Relaxed structures: YLu5Ru4Ni2

In YLu5Ru4Ni2, every Y atom was replaced by La, Nd or Er. Each began in the structure of YLu5Ru4Ni2, and the atoms and the lattice relaxed within its symmetry.

YLu5Ru4Ni2 (I4/mmm), relaxed in BEEF-vdW (VASP):
{"group": "I4/mmm", "cell": {"a": 4.774, "c": 19.862}, "sites": [["Lu", "2a", 0, 0, 0], ["Lu", "4e", 0, 0, 0.1663], ["Lu", "4e", 0, 0, 0.3328], ["Ni", "4d", 0, 0.5, 0.25], ["Ru", "8g", 0, 0.5, 0.0875], ["Y", "2b", 0, 0, 0.5]]}

YLu5Ru4Ni2 (I4/mmm), relaxed in r2SCAN+rVV10 (our DFT code):
{"group": "I4/mmm", "cell": {"a": 4.698, "c": 19.527}, "sites": [["Lu", "2a", 0, 0, 0], ["Lu", "4e", 0, 0, 0.1669], ["Lu", "4e", 0, 0, 0.3321], ["Ni", "4d", 0, 0.5, 0.25], ["Ru", "8g", 0, 0.5, 0.0881], ["Y", "2b", 0, 0, 0.5]]}

YLu5Ru4Ni2 (I4/mmm), relaxed in HSEsol (our DFT code):
{"group": "I4/mmm", "cell": {"a": 4.692, "c": 19.443}, "sites": [["Lu", "2a", 0, 0, 0], ["Lu", "4e", 0, 0, 0.1662], ["Lu", "4e", 0, 0, 0.3332], ["Ni", "4d", 0, 0.5, 0.25], ["Ru", "8g", 0, 0.5, 0.0879], ["Y", "2b", 0, 0, 0.5]]}

LaLu5Ru4Ni2 (I4/mmm), relaxed in PBEsol (our DFT code):
{"group": "I4/mmm", "cell": {"a": 4.697, "c": 19.695}, "sites": [["La", "2b", 0, 0, 0.5], ["Lu", "2a", 0, 0, 0], ["Lu", "4e", 0, 0, 0.1673], ["Lu", "4e", 0, 0, 0.3301], ["Ni", "4d", 0, 0.5, 0.25], ["Ru", "8g", 0, 0.5, 0.0884]]}

LaLu5Ru4Ni2 (I4/mmm), relaxed in BEEF-vdW (VASP):
{"group": "I4/mmm", "cell": {"a": 4.798, "c": 20.139}, "sites": [["La", "2b", 0, 0, 0.5], ["Lu", "2a", 0, 0, 0], ["Lu", "4e", 0, 0, 0.1669], ["Lu", "4e", 0, 0, 0.3307], ["Ni", "4d", 0, 0.5, 0.25], ["Ru", "8g", 0, 0.5, 0.089]]}

LaLu5Ru4Ni2 (I4/mmm), relaxed in r2SCAN+rVV10 (our DFT code):
{"group": "I4/mmm", "cell": {"a": 4.721, "c": 19.75}, "sites": [["La", "2b", 0, 0, 0.5], ["Lu", "2a", 0, 0, 0], ["Lu", "4e", 0, 0, 0.1674], ["Lu", "4e", 0, 0, 0.33], ["Ni", "4d", 0, 0.5, 0.25], ["Ru", "8g", 0, 0.5, 0.0889]]}

LaLu5Ru4Ni2 (I4/mmm), relaxed in HSEsol (our DFT code):
{"group": "I4/mmm", "cell": {"a": 4.715, "c": 19.703}, "sites": [["La", "2b", 0, 0, 0.5], ["Lu", "2a", 0, 0, 0], ["Lu", "4e", 0, 0, 0.1667], ["Lu", "4e", 0, 0, 0.331], ["Ni", "4d", 0, 0.5, 0.25], ["Ru", "8g", 0, 0.5, 0.0891]]}

LaLu5Ru4Ni2 (I4/mmm), relaxed in HSE06 (our DFT code):
{"group": "I4/mmm", "cell": {"a": 4.769, "c": 19.928}, "sites": [["La", "2b", 0, 0, 0.5], ["Lu", "2a", 0, 0, 0], ["Lu", "4e", 0, 0, 0.1663], ["Lu", "4e", 0, 0, 0.3315], ["Ni", "4d", 0, 0.5, 0.25], ["Ru", "8g", 0, 0.5, 0.0891]]}
